Relaxed structures: Sr2HfTiO6

Hydrostatic pressure was applied to Sr2HfTiO6. The atoms and the lattice relaxed at each pressure.

Sr2HfTiO6 (P4/mmm), at 5 GPa, relaxed in PBE (Quantum ESPRESSO):
{"group": "P4/mmm", "cell": {"a": 4.026, "c": 7.979}, "sites": [["Hf", "1d", 0.5, 0.5, 0.5], ["O", "2e", 0, 0.5, 0.5], ["O", "2f", 0, 0.5, 0], ["O", "2h", 0.5, 0.5, 0.2397], ["Sr", "2g", 0, 0, 0.2375], ["Ti", "1c", 0.5, 0.5, 0]]}

Sr2HfTiO6 (P4/mmm), at 10 GPa, relaxed in PBE (Quantum ESPRESSO):
{"group": "P4/mmm", "cell": {"a": 3.991, "c": 7.912}, "sites": [["Hf", "1d", 0.5, 0.5, 0.5], ["O", "2e", 0, 0.5, 0.5], ["O", "2f", 0, 0.5, 0], ["O", "2h", 0.5, 0.5, 0.2398], ["Sr", "2g", 0, 0, 0.238], ["Ti", "1c", 0.5, 0.5, 0]]}

Sr2HfTiO6 (P4/mmm), at 15 GPa, relaxed in PBE (Quantum ESPRESSO):
{"group": "P4/mmm", "cell": {"a": 3.96, "c": 7.852}, "sites": [["Hf", "1d", 0.5, 0.5, 0.5], ["O", "2e", 0, 0.5, 0.5], ["O", "2f", 0, 0.5, 0], ["O", "2h", 0.5, 0.5, 0.2399], ["Sr", "2g", 0, 0, 0.2385], ["Ti", "1c", 0.5, 0.5, 0]]}
